Relaxed structures: PtZn2

In PtZn2, every Pt atom was replaced by Co, Ni, Pd or Ag. Each began in the structure of PtZn2, and the atoms and the lattice relaxed within its symmetry.

PtZn2 (P-3m1), relaxed in HSE06 (our DFT code):
{"group": "P-3m1", "cell": {"a": 2.85, "c": 6.367}, "sites": [["Pt", "1a", 0, 0, 0], ["Zn", "2d", "1/3", "2/3", 0.3265]]}

PtZn2 (P-3m1), relaxed in AM05 (SIESTA):
{"group": "P-3m1", "cell": {"a": 2.769, "c": 6.367}, "sites": [["Pt", "1a", 0, 0, 0], ["Zn", "2d", "1/3", "2/3", 0.3341]]}

CoZn2 (P-3m1), spin-polarized, relaxed in PBEsol (our DFT code):
{"group": "P-3m1", "cell": {"a": 2.607, "c": 6.306}, "sites": [["Co", "1a", 0, 0, 0], ["Zn", "2d", "1/3", "2/3", 0.3174]]}

CoZn2 (P-3m1), spin-polarized, relaxed in HSE06 (our DFT code):
{"group": "P-3m1", "cell": {"a": 2.721, "c": 6.485}, "sites": [["Co", "1a", 0, 0, 0], ["Zn", "2d", "1/3", "2/3", 0.3213]]}

NiZn2 (P-3m1), relaxed in r2SCAN (our DFT code):
{"group": "P-3m1", "cell": {"a": 2.641, "c": 6.237}, "sites": [["Ni", "1a", 0, 0, 0], ["Zn", "2d", "1/3", "2/3", 0.3147]]}

NiZn2 (P-3m1), relaxed in PBEsol (our DFT code):
{"group": "P-3m1", "cell": {"a": 2.632, "c": 6.21}, "sites": [["Ni", "1a", 0, 0, 0], ["Zn", "2d", "1/3", "2/3", 0.3154]]}

NiZn2 (P-3m1), relaxed in HSE06 (our DFT code):
{"group": "P-3m1", "cell": {"a": 2.683, "c": 6.312}, "sites": [["Ni", "1a", 0, 0, 0], ["Zn", "2d", "1/3", "2/3", 0.3075]]}

PdZn2 (P-3m1), relaxed in r2SCAN (our DFT code):
{"group": "P-3m1", "cell": {"a": 2.826, "c": 6.266}, "sites": [["Pd", "1a", 0, 0, 0], ["Zn", "2d", "1/3", "2/3", 0.3268]]}

PdZn2 (P-3m1), relaxed in PBEsol (our DFT code):
{"group": "P-3m1", "cell": {"a": 2.804, "c": 6.256}, "sites": [["Pd", "1a", 0, 0, 0], ["Zn", "2d", "1/3", "2/3", 0.3269]]}

PdZn2 (P-3m1), relaxed in HSE06 (our DFT code):
{"group": "P-3m1", "cell": {"a": 2.883, "c": 6.267}, "sites": [["Pd", "1a", 0, 0, 0], ["Zn", "2d", "1/3", "2/3", 0.3215]]}

AgZn2 (P-3m1), relaxed in PBEsol (our DFT code):
{"group": "P-3m1", "cell": {"a": 2.81, "c": 6.569}, "sites": [["Ag", "1a", 0, 0, 0], ["Zn", "2d", "1/3", "2/3", 0.3382]]}

AgZn2 (P-3m1), relaxed in HSE06 (our DFT code):
{"group": "P-3m1", "cell": {"a": 2.854, "c": 6.759}, "sites": [["Ag", "1a", 0, 0, 0], ["Zn", "2d", "1/3", "2/3", 0.3357]]}

AgZn2 (P-3m1), relaxed in AM05 (SIESTA):
{"group": "P-3m1", "cell": {"a": 2.784, "c": 6.567}, "sites": [["Ag", "1a", 0, 0, 0], ["Zn", "2d", "1/3", "2/3", 0.3404]]}

AgZn2 (P-3m1), held on the lattice of PtZn2, relaxed in r2SCAN (our DFT code):
{"group": "P-3m1", "cell": {"a": 2.832, "c": 6.298}, "sites": [["Ag", "1a", 0, 0, 0], ["Zn", "2d", "1/3", "2/3", 0.3398]]}

AgZn2 (P-3m1), held on the lattice of PtZn2, relaxed in PBEsol (our DFT code):
{"group": "P-3m1", "cell": {"a": 2.803, "c": 6.322}, "sites": [["Ag", "1a", 0, 0, 0], ["Zn", "2d", "1/3", "2/3", 0.3393]]}

AgZn2 (P-3m1), held on the lattice of PtZn2, relaxed in HSE06 (our DFT code):
{"group": "P-3m1", "cell": {"a": 2.85, "c": 6.367}, "sites": [["Ag", "1a", 0, 0, 0], ["Zn", "2d", "1/3", "2/3", 0.3381]]}
